Relaxed structures: Ga2PN

In Ga2PN, every Ga atom was replaced by Al or In. Each began in the structure of Ga2PN, and the atoms and the lattice relaxed within its symmetry.

Al2PN (P-4m2), held on the lattice of Ga2PN, relaxed in PBE (VASP):
{"group": "P-4m2", "cell": {"a": 3.568, "c": 5.019}, "sites": [["Al", "2g", 0, 0.5, 0.1984], ["N", "1a", 0, 0, 0], ["P", "1c", 0.5, 0.5, 0.5]]}
